Relaxed structures: SiGe

Biaxial strain was applied to SiGe in the (0001) plane. Positive strain is tensile. Indices refer to the conventional cell of the ordered crystal (R3m). On the cubic axes of the simpler crystal in which Si and Ge aren't told apart, (0001) is of the type {111}. The atoms and the rest of the lattice relaxed, so that the only stress is the imposed one.

SiGe (R3m), relaxed in PBEsol:
{"group": "R3m", "cell": {"a": 7.836, "c": 9.603}, "sites": [["Ge", "3a", 0, 0, 0.7529], ["Ge", "9b", 0.0039, 0.502, 0.999], ["Si", "3a", 0, 0, 0.0027], ["Si", "9b", 0.0035, 0.5017, 0.7492]]}

SiGe (R3m), -0.5% biaxial strain in the (0001) plane, relaxed in PBEsol:
{"group": "R3m", "cell": {"a": 7.796, "c": 9.624}, "sites": [["Ge", "3a", 0, 0, 0.7534], ["Ge", "9b", 0.0038, 0.5019, 0.9986], ["Si", "3a", 0, 0, 0.0026], ["Si", "9b", 0.0034, 0.5017, 0.7494]]}

SiGe (R3m), +0.5% biaxial strain in the (0001) plane, relaxed in PBEsol:
{"group": "R3m", "cell": {"a": 7.875, "c": 9.584}, "sites": [["Ge", "3a", 0, 0, 0.2476], ["Ge", "9b", 0.1687, 0.3373, 0.334], ["Si", "3a", 0, 0, 0.9971], ["Si", "9b", 0.1685, 0.3369, 0.5844]]}

SiGe (R3m), +1% biaxial strain in the (0001) plane, relaxed in PBEsol:
{"group": "R3m", "cell": {"a": 7.914, "c": 9.564}, "sites": [["Ge", "3a", 0, 0, 0.2481], ["Ge", "9b", 0.1687, 0.3374, 0.3336], ["Si", "3a", 0, 0, 0.997], ["Si", "9b", 0.1685, 0.337, 0.5847]]}

SiGe (R3m), +1% biaxial strain in the (0001) plane, other dimensions held, relaxed in PBEsol:
{"group": "R3m", "cell": {"a": 7.914, "c": 9.603}, "sites": [["Ge", "3a", 0, 0, 0.2478], ["Ge", "9b", 0.1687, 0.3374, 0.3338], ["Si", "3a", 0, 0, 0.9971], ["Si", "9b", 0.1685, 0.337, 0.5845]]}
